Relaxed structures: BaCu

Films of BaCu with (10-10) faces were cut to different thicknesses. Each has the bulk's composition, and bare surfaces. The in-plane lattice was held at the bulk's, and all atoms relaxed.

The (10-10) surface of BaCu (P63/mmc), 3.9 Å film, relaxed in PBE (GPAW):
8
Lattice="4.4944 0 0 0 16.6494 0 0 0 15.5948" pbc="T T F"
Cu 0 12.487 6.622
Ba 0 2.081 6.775
Ba 0 6.243 6.775
Cu 2.247 12.487 7.698
Cu 2.247 4.162 7.897
Ba 0 10.406 8.819
Ba 0 14.568 8.819
Cu 0 4.162 8.973

The (10-10) surface of BaCu (P63/mmc), 7.8 Å film, relaxed in PBE (GPAW):
16
Lattice="4.4944 0 0 0 16.6494 0 0 0 19.4871" pbc="T T F"
Cu 0 12.487 6.571
Ba 0 2.151 6.771
Ba 0 6.174 6.771
Cu 2.247 12.487 7.563
Cu 2.247 4.162 8.123
Ba 0 10.381 8.832
Ba 0 14.593 8.832
Cu 0 4.162 9.357
Cu 2.247 12.487 10.131
Ba 2.247 2.056 10.655
Ba 2.247 6.268 10.655
Cu 0 12.487 11.364
Cu 0 4.162 11.924
Ba 2.247 10.476 12.716
Ba 2.247 14.498 12.716
Cu 2.247 4.162 12.916

The (10-10) surface of BaCu (P63/mmc), 11.7 Å film, relaxed in PBE (GPAW):
24
Lattice="4.4944 0 0 0 16.6494 0 0 0 23.3794" pbc="T T F"
Cu 0 12.487 6.589
Ba 0 2.136 6.714
Ba 0 6.188 6.714
Cu 2.247 12.487 7.609
Cu 2.247 4.162 7.997
Ba 0 10.406 8.863
Ba 0 14.569 8.863
Cu 0 4.162 9.246
Cu 2.247 12.487 10.167
Ba 2.247 2.07 10.547
Ba 2.247 6.255 10.547
Cu 0 12.487 11.476
Cu 0 4.162 11.903
Ba 2.247 10.395 12.832
Ba 2.247 14.58 12.832
Cu 2.247 4.162 13.213
Cu 0 12.487 14.133
Ba 0 2.081 14.517
Ba 0 6.244 14.517
Cu 2.247 12.487 15.382
Cu 2.247 4.162 15.771
Ba 0 10.461 16.665
Ba 0 14.513 16.665
Cu 0 4.162 16.791
